Relaxed structures: CaLaAgTe3

In CaLaAgTe3, a fraction x of the La atoms was replaced by Y. Every composition used one cell of 12 atoms with 2 of these sites, and the atoms and the lattice relaxed.

CaLaAgTe3 (Cmcm), relaxed in r2SCAN (VASP):
{"group": "Cmcm", "cell": {"a": 4.43, "b": 14.632, "c": 11.871}, "sites": [["Ag", "4c", 0, 0.4785, 0.75], ["Ca", "4c", 0, 0.2365, 0.25], ["La", "4a", 0, 0, 0], ["Te", "4c", 0, 0.0993, 0.75], ["Te", "8f", 0, 0.3522, 0.5735]]}

CaLaAgTe3 (Cmcm), relaxed in PBEsol (VASP):
{"group": "Cmcm", "cell": {"a": 4.359, "b": 14.357, "c": 11.607}, "sites": [["Ag", "4c", 0, 0.4764, 0.75], ["Ca", "4c", 0, 0.2367, 0.25], ["La", "4a", 0, 0, 0], ["Te", "4c", 0, 0.0986, 0.75], ["Te", "8f", 0, 0.349, 0.5712]]}

Ca2LaYAg2Te6 (C2/m), relaxed in PBEsol (VASP):
{"group": "C2/m", "cell": {"a": 14.34, "b": 4.315, "c": 11.395, "beta": 92.87}, "sites": [["Ag", "4i", 0.0243, 0.5, 0.7525], ["Ca", "4i", 0.2366, 0, 0.7743], ["La", "2c", 0, 0, 0.5], ["Te", "4i", 0.0982, 0, 0.2494], ["Te", "4i", 0.1456, 0.5, 0.9501], ["Te", "4i", 0.1528, 0.5, 0.5819], ["Y", "2a", 0, 0, 0]]}

CaYAgTe3 (Cmcm), relaxed in PBEsol (VASP):
{"group": "Cmcm", "cell": {"a": 4.26, "b": 14.258, "c": 11.176}, "sites": [["Ag", "4c", 0, 0.4742, 0.75], ["Ca", "4c", 0, 0.2332, 0.25], ["Te", "4c", 0, 0.0986, 0.75], ["Te", "8f", 0, 0.3524, 0.5594], ["Y", "4a", 0, 0, 0]]}
